Relaxed structures: BaMg

In BaMg, every Mg atom was replaced by Ca, Zn or Sr. Each began in the structure of BaMg, and the atoms and the lattice relaxed within its symmetry.

BaMg (P4/mmm), relaxed in r2SCAN (our DFT code):
{"group": "P4/mmm", "cell": {"a": 4.389, "c": 4.353}, "sites": [["Ba", "1a", 0, 0, 0], ["Mg", "1d", 0.5, 0.5, 0.5]]}

BaMg (P4/mmm), relaxed in PBEsol (our DFT code):
{"group": "P4/mmm", "cell": {"a": 4.296, "c": 4.254}, "sites": [["Ba", "1a", 0, 0, 0], ["Mg", "1d", 0.5, 0.5, 0.5]]}

BaMg (P4/mmm), relaxed in AM05 (Quantum ESPRESSO):
{"group": "P4/mmm", "cell": {"a": 4.308, "c": 4.299}, "sites": [["Ba", "1a", 0, 0, 0], ["Mg", "1d", 0.5, 0.5, 0.5]]}

BaMg (P4/mmm), relaxed in MS1 (VASP):
{"group": "P4/mmm", "cell": {"a": 4.38, "c": 4.351}, "sites": [["Ba", "1a", 0, 0, 0], ["Mg", "1d", 0.5, 0.5, 0.5]]}

BaMg (P4/mmm), relaxed in r2SCAN+D4 (our DFT code):
{"group": "P4/mmm", "cell": {"a": 4.372, "c": 4.347}, "sites": [["Ba", "1a", 0, 0, 0], ["Mg", "1d", 0.5, 0.5, 0.5]]}

BaMg (P4/mmm), relaxed in HISS (our DFT code):
{"group": "P4/mmm", "cell": {"a": 4.401, "c": 4.394}, "sites": [["Ba", "1a", 0, 0, 0], ["Mg", "1d", 0.5, 0.5, 0.5]]}

BaMg (P4/mmm), relaxed in HSE06 (our DFT code):
{"group": "P4/mmm", "cell": {"a": 4.393, "c": 4.385}, "sites": [["Ba", "1a", 0, 0, 0], ["Mg", "1d", 0.5, 0.5, 0.5]]}

BaMg (started in P4/mmm), relaxed in BLYP (SIESTA):
{"group": "Pm-3m", "cell": {"a": 4.383}, "sites": [["Ba", "1a", 0, 0, 0], ["Mg", "1b", 0.5, 0.5, 0.5]]}

BaCa (P4/mmm), relaxed in r2SCAN (our DFT code):
{"group": "P4/mmm", "cell": {"a": 4.779, "c": 4.783}, "sites": [["Ba", "1a", 0, 0, 0], ["Ca", "1d", 0.5, 0.5, 0.5]]}

BaCa (started in P4/mmm), relaxed in PBEsol (our DFT code):
{"group": "Pm-3m", "cell": {"a": 4.629}, "sites": [["Ba", "1a", 0, 0, 0], ["Ca", "1b", 0.5, 0.5, 0.5]]}

BaCa (P4/mmm), relaxed in AM05 (Quantum ESPRESSO):
{"group": "P4/mmm", "cell": {"a": 4.677, "c": 4.678}, "sites": [["Ba", "1a", 0, 0, 0], ["Ca", "1d", 0.5, 0.5, 0.5]]}

BaCa (P4/mmm), relaxed in MS1 (VASP):
{"group": "P4/mmm", "cell": {"a": 4.808, "c": 4.814}, "sites": [["Ba", "1a", 0, 0, 0], ["Ca", "1d", 0.5, 0.5, 0.5]]}

BaCa (P4/mmm), relaxed in r2SCAN+D4 (our DFT code):
{"group": "P4/mmm", "cell": {"a": 4.761, "c": 4.768}, "sites": [["Ba", "1a", 0, 0, 0], ["Ca", "1d", 0.5, 0.5, 0.5]]}

BaCa (P4/mmm), relaxed in HISS (our DFT code):
{"group": "P4/mmm", "cell": {"a": 4.849, "c": 4.852}, "sites": [["Ba", "1a", 0, 0, 0], ["Ca", "1d", 0.5, 0.5, 0.5]]}

BaCa (P4/mmm), relaxed in HSE06 (our DFT code):
{"group": "P4/mmm", "cell": {"a": 4.818, "c": 4.834}, "sites": [["Ba", "1a", 0, 0, 0], ["Ca", "1d", 0.5, 0.5, 0.5]]}

BaCa (P4/mmm), relaxed in BLYP (SIESTA):
{"group": "P4/mmm", "cell": {"a": 4.68, "c": 4.679}, "sites": [["Ba", "1a", 0, 0, 0], ["Ca", "1d", 0.5, 0.5, 0.5]]}

BaZn (Pm-3m), relaxed in AM05 (Quantum ESPRESSO):
{"group": "Pm-3m", "cell": {"a": 4.006}, "sites": [["Ba", "1a", 0, 0, 0], ["Zn", "1b", 0.5, 0.5, 0.5]]}

BaZn (started in Pm-3m), relaxed in MS1 (VASP):
{"group": "P4/mmm", "cell": {"a": 4.102, "c": 4.094}, "sites": [["Ba", "1a", 0, 0, 0], ["Zn", "1d", 0.5, 0.5, 0.5]]}

BaZn (Pm-3m), relaxed in r2SCAN+D4 (our DFT code):
{"group": "Pm-3m", "cell": {"a": 4.058}, "sites": [["Ba", "1a", 0, 0, 0], ["Zn", "1b", 0.5, 0.5, 0.5]]}

BaZn (started in Pm-3m), relaxed in HISS (our DFT code):
{"group": "P4/mmm", "cell": {"a": 4.135, "c": 4.134}, "sites": [["Ba", "1a", 0, 0, 0], ["Zn", "1d", 0.5, 0.5, 0.5]]}

BaZn (started in Pm-3m), relaxed in HSE06 (our DFT code):
{"group": "P4/mmm", "cell": {"a": 4.133, "c": 4.131}, "sites": [["Ba", "1a", 0, 0, 0], ["Zn", "1d", 0.5, 0.5, 0.5]]}

BaSr (Pm-3m), relaxed in AM05 (Quantum ESPRESSO):
{"group": "Pm-3m", "cell": {"a": 4.855}, "sites": [["Ba", "1a", 0, 0, 0], ["Sr", "1b", 0.5, 0.5, 0.5]]}

BaSr (Pm-3m), relaxed in MS1 (VASP):
{"group": "Pm-3m", "cell": {"a": 4.998}, "sites": [["Ba", "1a", 0, 0, 0], ["Sr", "1b", 0.5, 0.5, 0.5]]}

BaSr (Pm-3m), relaxed in r2SCAN+D4 (our DFT code):
{"group": "Pm-3m", "cell": {"a": 4.938}, "sites": [["Ba", "1a", 0, 0, 0], ["Sr", "1b", 0.5, 0.5, 0.5]]}

BaSr (started in Pm-3m), relaxed in HISS (our DFT code):
{"group": "P4/mmm", "cell": {"a": 5.012, "c": 5.019}, "sites": [["Ba", "1a", 0, 0, 0], ["Sr", "1d", 0.5, 0.5, 0.5]]}

BaSr (Pm-3m), relaxed in BLYP (SIESTA):
{"group": "Pm-3m", "cell": {"a": 4.824}, "sites": [["Ba", "1a", 0, 0, 0], ["Sr", "1b", 0.5, 0.5, 0.5]]}

BaZn (P4/mmm), held on the lattice of BaMg, relaxed in r2SCAN (our DFT code):
{"group": "P4/mmm", "cell": {"a": 4.391, "c": 4.349}, "sites": [["Ba", "1a", 0, 0, 0], ["Zn", "1d", 0.5, 0.5, 0.5]]}

BaZn (P4/mmm), held on the lattice of BaMg, relaxed in PBEsol (our DFT code):
{"group": "P4/mmm", "cell": {"a": 4.297, "c": 4.249}, "sites": [["Ba", "1a", 0, 0, 0], ["Zn", "1d", 0.5, 0.5, 0.5]]}

BaZn (P4/mmm), held on the lattice of BaMg, relaxed in AM05 (Quantum ESPRESSO):
{"group": "P4/mmm", "cell": {"a": 4.312, "c": 4.29}, "sites": [["Ba", "1a", 0, 0, 0], ["Zn", "1d", 0.5, 0.5, 0.5]]}

BaZn (P4/mmm), held on the lattice of BaMg, relaxed in MS1 (VASP):
{"group": "P4/mmm", "cell": {"a": 4.383, "c": 4.345}, "sites": [["Ba", "1a", 0, 0, 0], ["Zn", "1d", 0.5, 0.5, 0.5]]}

BaZn (P4/mmm), held on the lattice of BaMg, relaxed in r2SCAN+D4 (our DFT code):
{"group": "P4/mmm", "cell": {"a": 4.376, "c": 4.34}, "sites": [["Ba", "1a", 0, 0, 0], ["Zn", "1d", 0.5, 0.5, 0.5]]}

BaZn (P4/mmm), held on the lattice of BaMg, relaxed in HISS (our DFT code):
{"group": "P4/mmm", "cell": {"a": 4.407, "c": 4.385}, "sites": [["Ba", "1a", 0, 0, 0], ["Zn", "1d", 0.5, 0.5, 0.5]]}

BaZn (P4/mmm), held on the lattice of BaMg, relaxed in HSE06 (our DFT code):
{"group": "P4/mmm", "cell": {"a": 4.398, "c": 4.376}, "sites": [["Ba", "1a", 0, 0, 0], ["Zn", "1d", 0.5, 0.5, 0.5]]}

BaZn (P4/mmm), held on the lattice of BaMg, relaxed in BLYP (SIESTA):
{"group": "P4/mmm", "cell": {"a": 4.384, "c": 4.383}, "sites": [["Ba", "1a", 0, 0, 0], ["Zn", "1d", 0.5, 0.5, 0.5]]}
